Relaxed structures: YAl2

Hydrostatic pressure was applied to YAl2. The atoms and the lattice relaxed at each pressure.

YAl2 (Fd-3m), at 0.5 GPa, relaxed in r2SCAN (VASP):
{"group": "Fd-3m", "origin": 2, "cell": {"a": 7.835}, "sites": [["Al", "16c", 0, 0, 0], ["Y", "8b", 0.125, 0.125, 0.625]]}

YAl2 (Fd-3m), at 1 GPa, relaxed in r2SCAN (VASP):
{"group": "Fd-3m", "origin": 2, "cell": {"a": 7.82}, "sites": [["Al", "16c", 0, 0, 0], ["Y", "8b", 0.125, 0.125, 0.625]]}

YAl2 (Fd-3m), at 2 GPa, relaxed in r2SCAN (VASP):
{"group": "Fd-3m", "origin": 2, "cell": {"a": 7.792}, "sites": [["Al", "16c", 0, 0, 0], ["Y", "8b", 0.125, 0.125, 0.625]]}

YAl2 (Fd-3m), at 2 GPa, relaxed in PBEsol (Quantum ESPRESSO):
{"group": "Fd-3m", "origin": 2, "cell": {"a": 7.746}, "sites": [["Al", "16c", 0, 0, 0], ["Y", "8b", 0.125, 0.125, 0.625]]}
